Relaxed structures from a DFT study of interstitial Pd in AlN (P63mc)

They can include metastable forms and reference structures, such as a clean host or a free molecule. Learned potentials proposed many of the starting structures, and made any amorphous part.

A periodic cell (Al32N32Pd, charge +1, atomic moments summing to 0.9 μB), relaxed in r2SCAN:
65
Lattice="7.7677 2.6908 -4.9791 -1.5535 8.0724 -4.9791 7.7677 2.6908 4.9791" pbc="T T T"
N 7.701 9.893 -8.241
N 4.661 9.867 -8.021
Al 6.218 8.965 -7.45
Al 3.116 9.004 -7.417
Pd 9.05 9.794 -6.568
N 4.712 6.227 -5.54
N 7.783 6.292 -5.548
N 3.087 9.004 -5.545
N 6.19 8.963 -5.515
N 10.884 11.617 -5.515
Al 3.19 7.206 -5.142
Al 7.735 4.493 -4.967
Al 4.665 4.447 -4.943
Al 6.221 7.16 -4.947
Al 4.625 9.866 -4.942
Al 12.411 12.551 -4.931
Al 9.316 7.103 -4.834
Al 10.95 9.87 -4.77
N 9.323 8.941 -4.741
Al 7.616 9.848 -4.679
Al 1.548 6.123 -3.54
N 1.544 4.337 -3.246
N 3.114 7.145 -3.177
N 7.715 4.472 -3.076
N 10.864 4.466 -3.075
N 6.176 7.158 -3.055
N 12.425 7.161 -3.067
N 4.634 4.461 -3.049
N 4.618 9.842 -3.049
N 14.002 9.863 -3.046
N 9.305 7.061 -2.901
N 10.962 9.892 -2.865
N 7.667 9.882 -2.816
Al 9.331 8.942 -2.675
Al 0.01 3.581 -2.481
Al 3.079 3.574 -2.485
Al 6.186 3.572 -2.458
Al 9.274 3.619 -2.544
Al 4.619 6.247 -2.464
Al 7.694 6.231 -2.464
Al 10.917 6.225 -2.466
Al 3.076 8.929 -2.471
Al 6.115 8.918 -2.41
Al 12.492 8.93 -2.436
N 1.535 0.96 -0.576
N 3.073 3.596 -0.576
N 6.179 3.567 -0.565
N 7.69 6.202 -0.597
N 10.932 6.192 -0.596
N 4.628 6.267 -0.553
N 13.98 6.256 -0.568
N 9.293 3.534 -0.545
N 6.145 8.917 -0.549
N 9.32 8.913 -0.481
Al 9.313 6.976 -0.209
Al 7.672 9.911 -0.216
Al 3.092 1.805 0.02
Al 7.71 4.447 0.036
Al 10.884 4.431 0.042
Al 4.634 4.475 0.017
Al 6.193 7.143 0.041
N 7.734 4.471 1.924
N 10.869 4.457 1.929
Al 6.198 3.559 2.518
Al 9.294 3.642 2.54

A periodic cell (Al32N32Pd), relaxed in r2SCAN:
65
Lattice="7.7677 2.6908 -4.9791 -1.5535 8.0724 -4.9791 7.7677 2.6908 4.9791" pbc="T T T"
N 4.787 9.951 -8.281
N 7.768 9.884 -8.057
Al 6.193 9.003 -7.493
Pd 2.336 8.778 -6.571
N 4.629 6.31 -5.566
N 7.739 6.319 -5.565
N 6.174 9.002 -5.58
N 9.249 8.968 -5.588
N 10.897 11.686 -5.484
Al 10.873 9.766 -5.194
Al 12.566 12.659 -5.235
Al 4.639 4.516 -4.974
Al 7.719 4.548 -4.953
Al 0.016 7.206 -4.966
Al 6.182 7.208 -4.995
Al 9.277 7.213 -4.964
Al 7.738 9.887 -4.986
Al 3.117 7.131 -4.812
Al 4.704 9.913 -4.846
N 3.143 8.997 -4.714
Al 11.006 11.709 -3.537
N 10.903 9.817 -3.281
N 1.534 4.481 -3.075
N 4.652 4.462 -3.081
N 7.725 4.529 -3.065
N 6.204 7.189 -3.101
N 9.291 7.234 -3.072
N 12.415 7.205 -3.087
N 7.766 9.892 -3.101
N 13.972 9.895 -3.072
N 10.775 4.568 -2.893
N 3.107 7.08 -2.894
N 4.752 9.944 -2.898
Al 3.11 8.986 -2.732
Al -0.013 3.613 -2.481
Al 3.096 3.57 -2.493
Al 6.199 3.569 -2.507
Al 9.245 3.595 -2.481
Al 4.707 6.237 -2.476
Al 1.505 6.251 -2.474
Al 7.761 6.311 -2.482
Al 10.845 6.377 -2.464
Al 6.275 8.961 -2.487
Al 9.343 9.042 -2.503
Al 12.406 9.012 -2.506
N 3.066 3.633 -0.563
N 6.194 3.569 -0.592
N 9.245 3.58 -0.614
N 4.723 6.249 -0.61
N 7.764 6.289 -0.59
N 10.854 6.359 -0.598
N 13.96 6.388 -0.621
N 6.296 8.948 -0.623
N 9.333 8.983 -0.56
N 1.479 0.942 -0.538
Al 10.773 4.547 -0.207
Al 4.652 4.481 0.002
Al 7.734 4.504 -0.008
Al 6.226 7.185 0.01
Al 9.297 7.195 0.015
Al 3.019 1.905 0.192
N 10.807 4.536 1.7
N 7.753 4.531 1.884
Al 9.292 3.615 2.467
Al 6.211 3.678 2.495

A periodic cell (Al32N32Pd, charge -2), relaxed in r2SCAN:
65
Lattice="7.7677 2.6908 -4.9791 -1.5535 8.0724 -4.9791 7.7677 2.6908 4.9791" pbc="T T T"
N 7.856 9.907 -8.004
N 4.782 9.956 -7.929
Al 6.317 9.021 -7.446
N 4.771 6.23 -5.671
N 3.128 9.066 -5.669
N 7.858 6.216 -5.59
N 6.259 8.993 -5.603
Al 3.085 7.147 -5.491
N 9.286 8.951 -5.478
Al 4.706 9.923 -5.156
Al 6.304 7.177 -5.147
Al 7.796 4.458 -4.954
Al 0.053 7.182 -4.91
Al 9.335 7.153 -4.95
Al 7.74 9.875 -4.94
Al 12.453 12.553 -4.836
N 10.788 11.655 -4.675
Al 10.675 9.754 -4.506
N 3.008 7.109 -3.639
N 6.378 7.179 -3.292
N 4.756 9.952 -3.308
N 4.69 4.521 -3.149
N 7.823 4.493 -3.064
N 10.917 4.46 -3.124
N 9.355 7.125 -3.061
N 7.719 9.871 -3.054
N 1.6 4.545 -3.039
Al 4.649 6.427 -2.99
Al 3.232 8.868 -2.98
N 14.127 9.932 -2.96
N 12.455 7.014 -2.923
Al 12.514 8.907 -2.663
Al 10.858 11.755 -2.658
N 10.773 9.808 -2.648
Al 0.094 3.595 -2.467
Al 9.384 3.602 -2.462
Al 6.237 3.678 -2.484
Al 7.776 6.274 -2.494
Al 1.704 6.372 -2.49
Al 6.104 8.898 -2.485
Al 3.142 3.683 -2.441
Al 10.889 6.204 -2.439
Al 9.166 8.877 -2.423
Pd 4.177 7.782 -1.188
N 1.57 0.88 -0.551
N 3.143 3.638 -0.554
N 9.316 3.608 -0.555
N 6.206 3.683 -0.617
N 14.026 6.216 -0.568
N 7.75 6.283 -0.573
N 10.851 6.251 -0.551
N 9.2 8.877 -0.622
N 6.281 9.011 -0.503
Al 3.125 1.816 -0.071
Al 12.452 7.15 -0.088
Al 7.752 4.503 0.024
Al 9.315 7.181 0.05
Al 6.241 7.189 0.13
Al 4.674 4.435 0.159
Al 10.801 4.518 0.167
N 4.619 6.231 0.319
N 7.764 4.501 1.917
N 10.742 4.6 2.058
Al 6.262 3.518 2.509
Al 9.287 3.579 2.548

A periodic cell (Al32N32Pd, charge -2), relaxed in r2SCAN:
65
Lattice="7.7677 2.6908 -4.9791 -1.5535 8.0724 -4.9791 7.7677 2.6908 4.9791" pbc="T T T"
N 7.521 9.867 -8.443
N 4.667 9.864 -8.005
Al 6.249 8.973 -7.463
Al 3.116 9.03 -7.444
Pd 9.302 9.758 -6.346
N 4.796 6.172 -5.608
N 3.09 9.028 -5.598
N 7.819 6.277 -5.527
N 6.183 8.953 -5.501
N 10.916 11.656 -5.428
Al 3.251 7.189 -5.266
Al 4.709 4.437 -4.933
Al 7.794 4.465 -4.92
Al 6.247 7.143 -4.943
Al 4.612 9.846 -4.921
Al 12.456 12.542 -4.914
Al 9.331 7.092 -4.765
Al 10.95 9.848 -4.729
Al 7.669 9.86 -4.727
N 9.308 8.862 -4.485
Al 1.545 6.331 -3.412
N 3.362 7.162 -3.436
N 1.564 4.406 -3.264
N 10.884 4.496 -3.129
N 6.256 7.114 -3.059
N 12.435 7.143 -3.075
N 14.019 9.863 -3.056
N 4.688 4.447 -3.036
N 7.803 4.409 -3.028
N 4.571 9.826 -3.038
N 9.335 6.992 -2.806
N 7.623 9.908 -2.805
N 10.999 9.895 -2.807
Al 9.316 8.909 -2.61
Al 9.453 3.397 -2.482
Al 0.051 3.629 -2.469
Al 3.078 3.623 -2.495
Al 4.648 6.255 -2.495
Al 2.962 8.769 -2.475
Al 6.086 8.895 -2.472
Al 12.537 8.908 -2.463
Al 6.248 3.557 -2.44
Al 7.748 6.166 -2.423
Al 10.94 6.19 -2.439
N 1.558 0.971 -0.624
N 3.076 3.61 -0.584
N 7.7 6.231 -0.564
N 10.965 6.211 -0.569
N 6.107 8.874 -0.638
N 6.192 3.565 -0.545
N 14.026 6.247 -0.549
N 4.655 6.255 -0.54
N 9.331 8.941 -0.533
N 9.253 3.617 -0.436
Al 7.64 9.89 -0.312
Al 9.335 7.041 -0.177
Al 3.103 1.803 -0.005
Al 4.639 4.462 0.014
Al 6.208 7.157 0.031
Al 10.878 4.439 0.051
Al 7.71 4.484 0.07
N 10.865 4.491 1.935
N 7.707 4.51 1.956
Al 6.202 3.535 2.534
Al 9.282 3.664 2.506

A periodic cell (Al32N32Pd, charge +4), relaxed in r2SCAN:
65
Lattice="7.7677 2.6908 -4.9791 -1.5535 8.0724 -4.9791 7.7677 2.6908 4.9791" pbc="T T T"
N 4.744 9.918 -8.006
N 7.76 9.873 -8.03
Al 6.223 8.748 -7.594
Al 3.135 8.951 -7.449
N 4.692 6.315 -5.564
N 3.183 8.97 -5.578
N 6.286 9.054 -5.587
N 7.797 6.315 -5.512
N 9.358 8.978 -5.507
N 10.895 11.673 -5.517
Al 7.705 4.524 -5.086
Al 12.445 12.57 -4.984
Al 3.136 7.189 -4.942
Al 6.238 7.156 -4.939
Al 9.372 7.188 -4.939
Al 4.656 9.839 -4.879
Al 10.916 9.874 -4.95
Al 7.89 9.809 -4.76
Al 9.485 3.673 -3.367
N 7.773 4.472 -3.059
N 11.011 4.549 -3.149
N 4.562 4.57 -3.126
N 3.099 7.222 -3.051
N 6.244 7.182 -3.059
N 9.361 7.167 -3.052
N 12.467 7.16 -3.081
N 14.003 9.741 -3.103
N 10.921 9.871 -3.058
N 1.525 4.523 -3.045
N 4.709 9.864 -3.025
N 7.814 9.847 -2.898
Al 6.02 3.708 -2.612
Al 3.071 3.631 -2.502
Al 4.644 6.335 -2.485
Al 10.906 6.285 -2.472
Al 12.439 8.936 -2.474
Al 0.034 3.598 -2.424
Al 1.603 6.296 -2.411
Al 7.817 6.314 -2.43
Al 9.402 8.943 -2.43
Al 3.142 8.983 -2.441
Al 6.231 8.95 -2.423
Pd 7.965 2.801 -1.726
N 3.161 3.637 -0.621
N 6.322 3.587 -0.603
N 4.685 6.284 -0.601
N 7.799 6.279 -0.55
N 10.872 6.273 -0.583
N 13.955 6.284 -0.541
N 6.211 8.945 -0.527
N 9.372 8.964 -0.538
N 1.609 0.921 -0.38
N 9.269 3.546 -0.303
Al 3.287 1.894 -0.082
Al 7.789 9.78 -0.107
Al 4.663 4.54 0.016
Al 10.906 4.502 0.008
Al 6.227 7.133 -0.015
Al 9.344 7.182 0.039
Al 12.388 7.212 -0.029
Al 7.787 4.594 0.215
N 10.895 4.494 1.942
N 7.797 4.482 2.078
Al 6.213 3.575 2.542
Al 9.37 3.587 2.562

A periodic cell (Al32N32Pd, charge -4), relaxed in r2SCAN:
65
Lattice="7.7677 2.6908 -4.9791 -1.5535 8.0724 -4.9791 7.7677 2.6908 4.9791" pbc="T T T"
N 7.904 9.912 -7.973
N 4.798 9.98 -7.914
Al 6.339 9.048 -7.478
N 4.789 6.215 -5.695
N 3.114 9.109 -5.735
N 7.89 6.181 -5.635
Al 3.073 7.175 -5.601
N 6.22 9.018 -5.628
Al 6.349 7.188 -5.259
N 9.17 8.901 -5.276
Al 4.669 9.907 -5.116
Al 7.812 4.451 -4.938
Al 9.318 7.127 -4.902
Al 0.105 7.204 -4.867
Al 7.672 9.865 -4.871
Al 12.479 12.549 -4.818
N 10.84 11.713 -4.668
Al 10.635 9.822 -4.566
N 3.048 7.118 -3.799
N 6.447 7.176 -3.435
N 4.684 9.915 -3.258
N 4.711 4.485 -3.206
Al 4.702 6.408 -3.234
N 10.915 4.483 -3.139
N 7.839 4.487 -3.038
N 1.625 4.616 -3.018
N 9.352 7.09 -3.022
N 7.629 9.879 -2.995
N 14.12 9.937 -2.962
N 12.455 6.997 -2.878
Al 3.175 8.758 -2.874
Al 12.495 8.91 -2.684
N 10.741 9.851 -2.661
Al 10.86 11.804 -2.685
Al 0.12 3.619 -2.503
Al 6.245 3.682 -2.469
Al 7.746 6.279 -2.47
Al 9.127 8.881 -2.484
Al 9.432 3.587 -2.423
Al 3.142 3.72 -2.444
Al 10.877 6.194 -2.425
Al 1.857 6.533 -2.367
Al 6.011 8.788 -2.396
Pd 4.245 7.435 -1.316
N 9.188 8.881 -0.675
N 3.144 3.649 -0.552
N 6.198 3.688 -0.589
N 14.051 6.211 -0.575
N 1.596 0.901 -0.534
N 9.313 3.606 -0.517
N 10.845 6.248 -0.546
N 7.771 6.292 -0.534
N 6.307 9.098 -0.383
Al 3.144 1.829 -0.063
Al 12.468 7.114 -0.141
Al 7.753 4.518 0.037
Al 6.192 7.217 0.054
Al 9.329 7.226 0.07
Al 4.658 4.427 0.196
Al 10.814 4.517 0.171
N 4.55 6.192 0.402
N 7.753 4.503 1.918
N 10.709 4.624 2.051
Al 6.269 3.494 2.514
Al 9.269 3.583 2.572

A periodic cell (Al32N32Pd, charge -3, atomic moments summing to 0.5 μB), relaxed in r2SCAN:
65
Lattice="7.7677 2.6908 -4.9791 -1.5535 8.0724 -4.9791 7.7677 2.6908 4.9791" pbc="T T T"
N 7.871 9.909 -7.997
N 4.798 9.962 -7.927
Al 6.331 9.031 -7.454
N 4.787 6.219 -5.691
N 3.121 9.089 -5.714
N 7.869 6.202 -5.601
Al 3.084 7.16 -5.557
N 6.24 9.002 -5.607
N 9.235 8.926 -5.373
Al 6.321 7.181 -5.182
Al 4.683 9.913 -5.134
Al 7.803 4.452 -4.946
Al 9.33 7.14 -4.927
Al 0.075 7.192 -4.893
Al 7.711 9.873 -4.91
Al 12.471 12.542 -4.833
N 10.828 11.676 -4.673
Al 10.66 9.783 -4.512
N 3.04 7.106 -3.739
N 6.402 7.173 -3.336
N 4.706 9.933 -3.28
N 4.706 4.495 -3.181
N 10.907 4.491 -3.153
N 7.837 4.488 -3.051
Al 4.665 6.404 -3.103
N 1.615 4.598 -3.018
N 9.352 7.115 -3.043
N 7.669 9.875 -3.03
N 14.126 9.936 -2.963
N 12.453 7.005 -2.9
Al 3.176 8.807 -2.923
Al 12.512 8.905 -2.671
Al 10.862 11.783 -2.675
N 10.756 9.827 -2.645
Al 0.111 3.616 -2.476
Al 6.248 3.672 -2.479
Al 7.773 6.271 -2.481
Al 9.424 3.59 -2.442
Al 3.141 3.704 -2.449
Al 10.879 6.205 -2.433
Al 1.791 6.494 -2.413
Al 6.051 8.86 -2.447
Al 9.139 8.881 -2.446
Pd 4.203 7.595 -1.245
N 3.144 3.645 -0.561
N 6.203 3.684 -0.606
N 14.038 6.208 -0.574
N 7.752 6.29 -0.555
N 9.192 8.879 -0.646
N 1.58 0.891 -0.55
N 9.313 3.61 -0.534
N 10.845 6.249 -0.548
N 6.291 9.049 -0.464
Al 3.134 1.824 -0.078
Al 12.461 7.131 -0.118
Al 7.751 4.511 0.03
Al 6.211 7.202 0.104
Al 9.319 7.208 0.069
Al 4.665 4.425 0.177
Al 10.817 4.51 0.161
N 4.588 6.204 0.37
N 7.758 4.509 1.918
N 10.727 4.613 2.048
Al 6.264 3.509 2.51
Al 9.277 3.584 2.554

A periodic cell (Al32N32Pd, charge +1, atomic moments summing to 0.9 μB), relaxed in r2SCAN:
65
Lattice="7.7677 2.6908 -4.9791 -1.5535 8.0724 -4.9791 7.7677 2.6908 4.9791" pbc="T T T"
N 7.803 9.851 -8.161
N 4.676 9.859 -8.057
Al 6.239 8.99 -7.454
Al 3.179 8.933 -7.449
N 4.684 6.262 -5.551
N 3.216 8.936 -5.579
N 10.855 11.659 -5.56
N 7.782 6.338 -5.532
N 6.26 8.956 -5.519
N 9.32 8.978 -5.534
Al 7.685 4.52 -5.199
Al 10.877 9.868 -4.965
Al 12.416 12.538 -4.962
Al 3.149 7.164 -4.946
Al 6.215 7.167 -4.935
Al 9.343 7.184 -4.942
Al 4.716 9.86 -4.942
Al 7.806 9.771 -4.771
Al 9.46 3.647 -3.55
N 7.718 4.501 -3.266
N 1.556 4.5 -3.058
N 4.653 4.51 -3.079
N 9.342 7.133 -3.05
N 3.119 7.184 -3.052
N 12.43 7.185 -3.058
N 10.89 9.85 -3.07
N 4.689 9.86 -3.054
N 13.987 9.889 -3.053
N 6.219 7.146 -3.046
N 7.794 9.75 -2.867
Al 3.118 3.649 -2.467
Al 6.169 3.585 -2.541
Al 10.892 6.246 -2.485
Al 1.564 6.303 -2.466
Al 4.664 6.283 -2.463
Al 7.78 6.25 -2.476
Al 3.112 8.974 -2.49
Al 12.449 8.971 -2.465
Al 0.001 3.674 -2.415
Al 6.193 8.916 -2.442
Al 9.393 8.906 -2.437
Pd 8.486 3.383 -1.593
N 3.138 3.67 -0.6
N 10.875 6.231 -0.572
N 13.924 6.236 -0.578
N 4.668 6.294 -0.569
N 6.178 8.943 -0.57
N 9.397 8.923 -0.562
N 1.608 0.899 -0.49
N 6.251 3.615 -0.547
N 7.767 6.274 -0.541
Al 3.283 1.877 -0.217
Al 7.788 9.751 -0.169
Al 4.669 4.529 0.033
Al 9.342 7.148 0.029
Al 6.203 7.179 0.034
Al 12.41 7.17 0.009
Al 10.94 4.497 0.143
N 9.352 3.572 0.236
Al 7.715 4.596 0.297
N 3.238 1.85 1.725
N 10.969 4.529 2.076
N 7.708 4.539 2.159
Al 9.353 3.566 2.312
Al 6.16 3.559 2.538

A periodic cell (Al78N78Pd, charge +2, atomic moments summing to 1.7 μB), relaxed in r2SCAN:
157
Lattice="10.8748 2.6908 4.9791 6.2141 5.3816 -9.9581 -1.5535 8.0724 9.9581" pbc="T T T"
Pd 6.215 5.808 -9.145
N 6.214 7.185 -7.576
Al 7.857 6.312 -7.267
N 10.867 6.274 -5.542
N 4.612 6.261 -5.434
N 7.813 6.258 -5.423
Al 6.213 7.181 -4.972
Al 12.4 7.177 -4.957
Al 4.66 4.47 -4.911
Al 7.779 4.464 -4.899
Al 9.35 7.186 -4.9
N 6.215 7.177 -3.061
N 12.427 7.181 -3.054
N 15.533 7.2 -3.074
N 7.779 9.851 -3.065
N 10.876 9.875 -3.073
N 13.983 9.871 -3.064
N 4.667 4.476 -3.032
N 7.776 4.468 -3.013
N 9.343 7.178 -3.015
Al 3.115 3.597 -2.466
Al 6.214 3.578 -2.453
Al 4.664 6.285 -2.474
Al 7.764 6.283 -2.481
Al 13.963 6.277 -2.471
Al 6.219 8.962 -2.48
Al 9.334 8.977 -2.469
Al 12.416 8.984 -2.477
Al 10.882 6.276 -2.441
Al 15.442 9.005 -2.297
N 1.606 0.878 -0.682
N 3.091 3.585 -0.572
N 6.2 3.582 -0.565
N 4.655 6.282 -0.572
N 7.758 6.283 -0.582
N 13.997 6.282 -0.586
N 6.216 8.976 -0.575
N 9.333 8.974 -0.579
N 12.427 8.987 -0.583
N 7.837 11.619 -0.613
N 4.663 11.655 -0.598
N 10.887 11.66 -0.582
N 13.988 11.659 -0.574
N 10.886 6.277 -0.522
Al 6.325 12.452 -0.078
Al 3.119 1.807 0.03
Al 1.554 4.501 0.015
Al 4.65 4.491 0.014
Al 7.738 4.498 -0.009
Al 10.88 4.492 0.037
Al 3.106 7.179 0.015
Al 6.205 7.178 0.01
Al 9.299 7.19 -0.019
Al 12.459 7.204 -0.009
Al 4.661 9.846 0.021
Al 7.783 9.84 0.011
Al 10.875 9.871 0.016
Al 9.354 12.557 0.014
Al 12.432 12.55 0.008
Al 13.953 9.885 0.069
N 3.106 1.794 1.926
N 1.546 4.485 1.907
N 4.646 4.488 1.914
N 7.73 4.501 1.89
N 3.107 7.181 1.912
N 6.206 7.186 1.91
N 9.275 7.22 1.872
N 12.474 7.22 1.878
N 4.66 9.876 1.915
N 7.752 9.891 1.909
N 10.868 9.865 1.917
N 13.976 9.885 1.949
N 12.419 12.539 1.908
N 15.531 12.549 1.925
N 6.218 12.584 1.91
N 9.321 12.562 1.915
N 10.875 4.509 2.058
Al 9.214 3.527 2.367
Al 10.873 6.471 2.367
Al 3.101 3.596 2.512
Al 6.187 3.591 2.502
Al 1.562 6.281 2.497
Al 4.658 6.284 2.499
Al 7.751 6.293 2.493
Al 3.108 8.967 2.5
Al 6.213 8.973 2.508
Al 9.301 9.001 2.507
Al 12.434 9.001 2.521
Al 7.789 11.664 2.524
Al 10.868 11.654 2.511
Al 13.976 11.668 2.522
Al 12.39 14.318 2.47
Al 9.326 14.352 2.516
Al 4.662 11.631 2.55
Al 10.873 4.611 4.043
N 9.268 3.568 4.295
N 10.872 6.39 4.282
N 0.003 3.617 4.446
N 3.111 3.579 4.41
N 6.218 3.585 4.404
N 1.571 6.274 4.396
N 4.671 6.28 4.397
N 7.776 6.278 4.392
N 3.119 8.972 4.394
N 6.219 8.974 4.406
N 9.309 8.98 4.405
N 12.423 8.982 4.414
N 4.665 11.668 4.427
N 7.763 11.662 4.415
N 10.853 11.651 4.412
N 13.973 11.672 4.419
N 12.358 14.303 4.373
Al 13.873 15.142 4.897
Al 1.567 4.484 5.003
Al 4.661 4.492 4.989
Al 7.752 4.501 4.999
Al 3.122 7.178 4.98
Al 6.218 7.179 4.989
Al 9.312 7.191 4.985
Al 1.582 9.873 4.971
Al 4.668 9.861 5.003
Al 7.765 9.87 5.009
Al 10.864 9.866 5.005
Al 12.4 12.523 5.004
Al 9.314 12.557 5.018
N 0.015 7.132 6.867
N 3.12 7.183 6.88
N 6.224 7.178 6.887
N 9.328 7.177 6.879
N 1.587 9.881 6.868
N 4.669 9.866 6.897
N 7.771 9.873 6.913
N 10.875 9.873 6.911
N 9.322 12.559 6.927
N 12.423 12.563 6.905
Al 0.104 8.906 7.349
Al 1.596 6.25 7.445
Al 4.672 6.283 7.476
Al 7.772 6.289 7.485
Al 10.873 6.329 7.527
Al 3.13 8.968 7.482
Al 6.216 8.966 7.482
Al 9.321 8.968 7.479
Al 7.776 11.657 7.521
Al 10.872 11.659 7.505
N 3.099 8.967 9.383
N 6.205 8.964 9.381
N 9.32 8.961 9.379
N 7.776 11.664 9.446
N 10.873 11.661 9.432
Al 7.762 9.839 9.948
Al 10.885 9.834 9.941
Al 9.317 7.172 9.988
Al 4.654 9.866 9.97
N 7.754 9.822 11.853
N 4.651 9.87 11.869
Al 9.324 8.948 12.427

A periodic cell (Al78N78Pd, charge +4), relaxed in r2SCAN:
157
Lattice="10.8748 2.6908 4.9791 6.2141 5.3816 -9.9581 -1.5535 8.0724 9.9581" pbc="T T T"
Al 7.768 6.309 -7.459
N 4.66 6.302 -5.562
N 10.891 6.337 -5.584
N 7.767 6.298 -5.544
Al 7.678 4.523 -5.115
Al 4.583 4.518 -5.033
Al 6.204 7.195 -4.957
Al 9.327 7.196 -4.96
Al 12.447 7.206 -4.943
N 7.748 4.46 -3.083
N 4.527 4.558 -3.129
N 6.22 7.162 -3.053
N 9.316 7.156 -3.063
N 12.432 7.182 -3.06
N 10.86 9.832 -3.053
N 13.993 9.846 -3.063
N 7.773 9.865 -3.051
N 15.535 7.175 -3.046
Al 5.987 3.689 -2.644
Al 3.034 3.592 -2.49
Al 4.626 6.335 -2.484
Al 10.888 6.302 -2.481
Al 13.975 6.272 -2.486
Al 6.227 8.972 -2.454
Al 9.312 8.958 -2.459
Al 12.435 8.966 -2.473
Al 15.544 8.972 -2.481
Al 7.774 6.315 -2.434
N 1.555 0.89 -0.562
N 3.126 3.584 -0.596
N 6.295 3.574 -0.65
N 4.672 6.278 -0.588
N 7.766 6.285 -0.555
N 10.856 6.268 -0.593
N 13.948 6.266 -0.59
N 9.317 8.975 -0.555
N 12.428 8.973 -0.576
N 10.883 11.681 -0.57
N 13.994 11.678 -0.587
N 6.228 8.973 -0.547
N 4.681 11.656 -0.516
N 7.776 11.662 -0.537
Al 3.092 1.799 0.017
Al 1.557 4.485 0.013
Al 4.623 4.517 0.009
Al 10.897 4.496 -0.011
Al 3.107 7.178 0.013
Al 6.208 7.19 0.029
Al 9.329 7.188 0.026
Al 12.408 7.178 0.002
Al 4.671 9.859 0.037
Al 7.772 9.87 0.047
Al 10.881 9.861 0.012
Al 13.975 9.874 0.01
Al 9.32 12.549 0.043
Al 12.45 12.515 0.01
Al 6.225 12.559 0.055
Al 7.756 4.594 0.177
N 0.005 1.803 1.923
N 3.109 1.802 1.908
N 1.558 4.489 1.908
N 4.679 4.466 1.884
N 10.86 4.468 1.895
N 3.109 7.17 1.911
N 6.214 7.162 1.927
N 9.313 7.173 1.918
N 12.387 7.178 1.9
N 4.664 9.856 1.943
N 10.877 9.872 1.905
N 13.962 9.899 1.906
N 12.443 12.594 1.882
N 15.553 12.558 1.931
N 7.756 4.496 2.004
N 7.77 9.874 1.989
N 6.229 12.557 1.994
N 9.332 12.567 1.961
Al 3.103 3.593 2.503
Al 9.327 3.581 2.547
Al 1.56 6.275 2.506
Al 4.652 6.265 2.495
Al 7.773 6.298 2.544
Al 10.857 6.272 2.503
Al 6.2 8.945 2.491
Al 3.11 8.953 2.513
Al 9.349 8.959 2.492
Al 12.426 8.971 2.495
Al 4.639 11.65 2.484
Al 7.79 11.669 2.519
Al 10.913 11.655 2.473
Al 13.993 11.679 2.508
Al 9.32 14.385 2.495
Al 6.207 3.593 2.554
Al 12.431 14.349 2.561
N 0.009 3.593 4.41
N 3.105 3.59 4.399
N 6.215 3.6 4.427
N 9.332 3.584 4.429
N 1.553 6.278 4.406
N 4.64 6.25 4.389
N 7.789 6.279 4.421
N 10.886 6.267 4.401
N 6.189 8.927 4.42
N 3.103 8.961 4.43
N 9.347 8.956 4.408
N 12.442 8.961 4.395
N 10.948 11.645 4.36
N 4.613 11.653 4.415
N 14.005 11.661 4.404
N 12.428 14.347 4.437
N 7.799 11.671 4.577
Al 7.764 9.761 4.846
Al 6.201 7.092 4.943
Al 4.647 9.856 4.937
Al 9.511 12.658 4.868
Al 1.559 4.488 5.004
Al 4.65 4.469 5.01
Al 7.78 4.479 5.004
Al 10.879 4.483 5.008
Al 3.103 7.158 4.998
Al 9.345 7.157 5.006
Al 1.541 9.866 4.991
Al 10.906 9.862 4.988
Al 12.475 12.553 5.011
Al 13.99 15.248 5.013
Al 7.911 11.739 6.553
N 6.206 7.025 6.842
N 9.437 12.615 6.788
N 0.01 7.17 6.914
N 3.12 7.178 6.907
N 9.319 7.191 6.904
N 1.558 9.868 6.898
N 4.71 9.895 6.911
N 7.742 9.857 6.878
N 10.869 9.871 6.888
N 12.451 12.547 6.902
Al 6.189 8.724 7.32
Al 4.629 6.216 7.49
Al 7.805 6.229 7.478
Al 1.558 6.27 7.509
Al 10.887 6.284 7.492
Al 3.071 8.947 7.514
Al -0.005 8.956 7.494
Al 9.37 8.958 7.528
Al 10.91 11.654 7.482
Pd 6.394 10.865 8.203
N 6.247 9.048 9.314
N 3.11 8.967 9.401
N 9.335 8.965 9.407
N 10.864 11.651 9.373
N 7.691 11.611 9.625
Al 9.345 7.162 9.994
Al 4.61 9.837 10.037
Al 10.897 9.864 9.996
Al 7.865 9.796 10.145
N 4.682 9.879 11.881
N 7.789 9.836 11.975
Al 9.361 8.949 12.533
